Au2HgSiS2Se2 (C2)

This crystal was modelled from Ag2HgSiS2Se2 (C2) by replacing Ag by Au.

r2SCAN: meta-GGA DFT (our DFT code), gave the structure
HSE06: hybrid DFT (our DFT code), relaxed for itself
PBEsol: plane-wave DFT (our DFT code), relaxed for itself
PET-OMat-S: machine-learned potential, relaxed for itself

Computing times, on virtual CPUs of a shared AMD EPYC server
Method | k-points | One run
r2SCAN (our DFT code) | 5×5×5 | 2 min on 1 CPU
PBEsol (our DFT code) | 5×5×5 | 66 s on 1 CPU
SCAN (VASP) | 5×5×5 | not given
HSE06 (our DFT code) | 4×4×4 | 1.9 min on 2 CPUs
PET-OMat-S | n/a | under 1 s on 1 CPU
One run is the wall time to compute the 8-atom cell from scratch, at fixed geometry with those k-points, plus any analysis of its bands, orbitals and charges, which differs between methods. Semilocal runs correct the energies, forces and stresses of HSE06 (our DFT code) for a coarse k-mesh, and a single run's time leaves them out.

An atom moved by 1.1 Å as the cell relaxed, so its bonds may not be those that it was built with. The cell's proportions changed by 24% as it relaxed. Spin-orbit coupling is left out of the properties listed below, though the crystal holds Hg. The formation energy's elemental references include the S8 molecule.

The crystal is monoclinic (C2). Its primitive cell in fractional coordinates:
a, b, c = 6.765, 6.765, 6.454 Å; α, β, γ = 115.04°, 115.04°, 52.54°
Si 0.0153 0.9847 0.5
S 0.8957 0.2788 0.3414
S 0.7212 0.1043 0.6586
Se 0.3653 0.9112 0.8091
Se 0.0888 0.6347 0.191
Au 0.3101 0.2022 0.4407
Au 0.7978 0.6899 0.5593
Hg 0.2555 0.7445 0

Si has 2 S at 2.17 and 2 Se at 2.29 Å.

At 0 K, r2SCAN finds no imaginary vibration at the zone centre.

Property | r2SCAN | HSE06 | PBEsol | PET-OMat-S
Band gap (eV) | 1.82 | 2.74 | 1.22 | n/a
Formation energy (eV/atom) | −0.287 | −0.299 | −0.211 | −0.240
Volume per atom (Å³) | 25.84 | 29.02 | 23.61 | 28.72
Mean static permittivity | n/a | n/a | 12.1 | n/a
Bulk modulus (GPa) | n/a | n/a | 18 | 8
Harmonic-mean electron mass (m_e) | 0.546 | n/a | 0.421 | n/a

In r2SCAN the gap is indirect; the valence edge is mainly Se p and Au d; the conduction edge is mainly Se p and Hg s. The hybrid B3LYP+SOC in our DFT code has no result, as it relaxes the crystal to another structure.